Relaxed structures: W4Mo3N7

Biaxial strain was applied to W4Mo3N7 in the (11-20) plane. Positive strain is tensile. The atoms and the rest of the lattice relaxed, so that the only stress is the imposed one.

W4Mo3N7 (P-6m2), -2.4% biaxial strain in the (11-20) plane, relaxed in r2SCAN (VASP):
{"group": "Amm2", "cell": {"a": 19.695, "b": 2.913, "c": 4.837}, "sites": [["Mo", "2a", 0, 0, 0.0006], ["Mo", "4c", 0.2855, 0, 0.0005], ["N", "2b", 0.5, 0, 0.6665], ["N", "4c", 0.0733, 0, 0.6655], ["N", "4c", 0.2118, 0, 0.6653], ["N", "4c", 0.3593, 0, 0.6653], ["W", "4c", 0.1427, 0, 0.0014], ["W", "4c", 0.4282, 0, 0.0017]]}

W4Mo3N7 (P-6m2), -2.4% biaxial strain in the (11-20) plane, relaxed in PBEsol (VASP):
{"group": "Amm2", "cell": {"a": 19.542, "b": 2.899, "c": 4.814}, "sites": [["Mo", "2a", 0, 0, 0.0008], ["Mo", "4c", 0.2855, 0, 0.0007], ["N", "2b", 0.5, 0, 0.6663], ["N", "4c", 0.0728, 0, 0.6654], ["N", "4c", 0.2123, 0, 0.6652], ["N", "4c", 0.3586, 0, 0.6652], ["W", "4c", 0.1427, 0, 0.0015], ["W", "4c", 0.428, 0, 0.0018]]}

W4Mo3N7 (P-6m2), -1.2% biaxial strain in the (11-20) plane, relaxed in r2SCAN (VASP):
{"group": "Amm2", "cell": {"a": 19.937, "b": 2.886, "c": 4.897}, "sites": [["Mo", "2a", 0, 0, 0.0002], ["Mo", "4c", 0.2855, 0, 0], ["N", "2b", 0.5, 0, 0.6667], ["N", "4c", 0.0736, 0, 0.6662], ["N", "4c", 0.2114, 0, 0.6662], ["N", "4c", 0.3598, 0, 0.6662], ["W", "4c", 0.1426, 0, 0.0006], ["W", "4c", 0.4283, 0, 0.0007]]}

W4Mo3N7 (P-6m2), -1.2% biaxial strain in the (11-20) plane, relaxed in PBEsol (VASP):
{"group": "Amm2", "cell": {"a": 19.782, "b": 2.872, "c": 4.873}, "sites": [["Mo", "2a", 0, 0, 0.0002], ["Mo", "4c", 0.2855, 0, 0.0001], ["N", "2b", 0.5, 0, 0.6667], ["N", "4c", 0.073, 0, 0.6661], ["N", "4c", 0.212, 0, 0.6661], ["N", "4c", 0.359, 0, 0.6661], ["W", "4c", 0.1427, 0, 0.0006], ["W", "4c", 0.4281, 0, 0.0008]]}

W4Mo3N7 (P-6m2), +1.2% biaxial strain in the (11-20) plane, relaxed in r2SCAN (VASP):
{"group": "Amm2", "cell": {"a": 20.422, "b": 2.84, "c": 5.016}, "sites": [["Mo", "2a", 0, 0, 0.9998], ["Mo", "4c", 0.2855, 0, 0.9994], ["N", "2b", 0.5, 0, 0.334], ["N", "4c", 0.0742, 0, 0.333], ["N", "4c", 0.2103, 0, 0.3329], ["N", "4c", 0.3612, 0, 0.3332], ["W", "4c", 0.1425, 0, 0.0004], ["W", "4c", 0.4286, 0, 0.0009]]}

W4Mo3N7 (P-6m2), +1.2% biaxial strain in the (11-20) plane, relaxed in PBEsol (VASP):
{"group": "Amm2", "cell": {"a": 20.263, "b": 2.826, "c": 4.991}, "sites": [["Mo", "2a", 0, 0, 0.9997], ["Mo", "4c", 0.2854, 0, 0.9994], ["N", "2b", 0.5, 0, 0.3338], ["N", "4c", 0.0736, 0, 0.333], ["N", "4c", 0.2111, 0, 0.3329], ["N", "4c", 0.36, 0, 0.3331], ["W", "4c", 0.1426, 0, 0.0006], ["W", "4c", 0.4283, 0, 0.0009]]}

W4Mo3N7 (P-6m2), +2.4% biaxial strain in the (11-20) plane, relaxed in r2SCAN (VASP) (doubtful):
{"group": "Amm2", "cell": {"a": 20.664, "b": 2.82, "c": 5.075}, "sites": [["Mo", "2a", 0, 0, 0.9983], ["Mo", "4c", 0.2854, 0, 0.9962], ["N", "2b", 0.5, 0, 0.3366], ["N", "4c", 0.0745, 0, 0.3326], ["N", "4c", 0.2096, 0, 0.332], ["N", "4c", 0.3621, 0, 0.3342], ["W", "4c", 0.1424, 0, 0.0007], ["W", "4c", 0.4288, 0, 0.0034]]}

W4Mo3N7 (P-6m2), +2.4% biaxial strain in the (11-20) plane, relaxed in PBEsol (VASP):
{"group": "Amm2", "cell": {"a": 20.503, "b": 2.805, "c": 5.05}, "sites": [["Mo", "2a", 0, 0, 0.9989], ["Mo", "4c", 0.2854, 0, 0.9977], ["N", "2b", 0.5, 0, 0.3355], ["N", "4c", 0.0739, 0, 0.3326], ["N", "4c", 0.2106, 0, 0.3322], ["N", "4c", 0.3607, 0, 0.3332], ["W", "4c", 0.1425, 0, 0.001], ["W", "4c", 0.4284, 0, 0.0026]]}

W4Mo3N7 (P-6m2), +2.4% biaxial strain in the (11-20) plane, other dimensions held, relaxed in r2SCAN (VASP):
{"group": "Amm2", "cell": {"a": 20.664, "b": 2.862, "c": 5.075}, "sites": [["Mo", "2a", 0, 0, 0.9989], ["Mo", "4c", 0.2853, 0, 0.9966], ["N", "2b", 0.5, 0, 0.3362], ["N", "4c", 0.0744, 0, 0.3327], ["N", "4c", 0.2093, 0, 0.3323], ["N", "4c", 0.3626, 0, 0.3345], ["W", "4c", 0.1423, 0, 0.0002], ["W", "4c", 0.4288, 0, 0.0029]]}

W4Mo3N7 (P-6m2), +2.4% biaxial strain in the (11-20) plane, other dimensions held, relaxed in PBEsol (VASP):
{"group": "Amm2", "cell": {"a": 20.503, "b": 2.848, "c": 5.05}, "sites": [["Mo", "2a", 0, 0, 0.9986], ["Mo", "4c", 0.2854, 0, 0.9982], ["N", "2b", 0.5, 0, 0.335], ["N", "4c", 0.074, 0, 0.3329], ["N", "4c", 0.2104, 0, 0.3327], ["N", "4c", 0.361, 0, 0.3337], ["W", "4c", 0.1425, 0, 0.0005], ["W", "4c", 0.4285, 0, 0.0019]]}
